Relaxed structures: HfZr3O8

A uniaxial stress strained HfZr3O8 along [100]. Positive strain is tensile. Indices refer to the conventional cell of the ordered crystal (Amm2). On the tetragonal axes of the simpler crystal in which Zr and Hf aren't told apart, [100] is of the type <100>. The atoms and the rest of the lattice relaxed, so that the only stress is the imposed one.

HfZr3O8 (Amm2), +0.5% uniaxial strain along [100], relaxed in PBEsol (VASP):
{"group": "Amm2", "cell": {"a": 3.597, "b": 7.133, "c": 10.325}, "sites": [["Hf", "2b", 0.5, 0, 0.999], ["O", "2a", 0, 0, 0.1478], ["O", "2a", 0, 0, 0.3986], ["O", "2a", 0, 0, 0.6484], ["O", "2a", 0, 0, 0.9007], ["O", "4e", 0.5, 0.2474, 0.8515], ["O", "4e", 0.5, 0.2484, 0.1008], ["Zr", "2b", 0.5, 0, 0.5004], ["Zr", "4d", 0, 0.2496, 0.2503]]}

HfZr3O8 (Amm2), +1% uniaxial strain along [100], relaxed in PBEsol (VASP):
{"group": "Amm2", "cell": {"a": 3.615, "b": 7.112, "c": 10.321}, "sites": [["Hf", "2b", 0.5, 0, 0.9986], ["O", "2a", 0, 0, 0.1478], ["O", "2a", 0, 0, 0.3989], ["O", "2a", 0, 0, 0.6483], ["O", "2a", 0, 0, 0.901], ["O", "4e", 0.5, 0.2473, 0.8512], ["O", "4e", 0.5, 0.2484, 0.1009], ["Zr", "2b", 0.5, 0, 0.5002], ["Zr", "4d", 0, 0.2496, 0.2505]]}

HfZr3O8 (Amm2), +1.5% uniaxial strain along [100], relaxed in PBEsol (VASP):
{"group": "Amm2", "cell": {"a": 3.633, "b": 7.092, "c": 10.318}, "sites": [["Hf", "2b", 0.5, 0, 0.9982], ["O", "2a", 0, 0, 0.1477], ["O", "2a", 0, 0, 0.3992], ["O", "2a", 0, 0, 0.6482], ["O", "2a", 0, 0, 0.9013], ["O", "4e", 0.5, 0.2472, 0.8509], ["O", "4e", 0.5, 0.2484, 0.101], ["Zr", "2b", 0.5, 0, 0.4999], ["Zr", "4d", 0, 0.2496, 0.2508]]}

HfZr3O8 (Amm2), +1.5% uniaxial strain along [100], other dimensions held, relaxed in PBEsol (VASP):
{"group": "Amm2", "cell": {"a": 3.633, "b": 7.157, "c": 10.331}, "sites": [["Hf", "2b", 0.5, 0, 0.9986], ["O", "2a", 0, 0, 0.1489], ["O", "2a", 0, 0, 0.3998], ["O", "2a", 0, 0, 0.6493], ["O", "2a", 0, 0, 0.9019], ["O", "4e", 0.5, 0.2472, 0.8503], ["O", "4e", 0.5, 0.2484, 0.0999], ["Zr", "2b", 0.5, 0, 0.5002], ["Zr", "4d", 0, 0.2496, 0.2505]]}
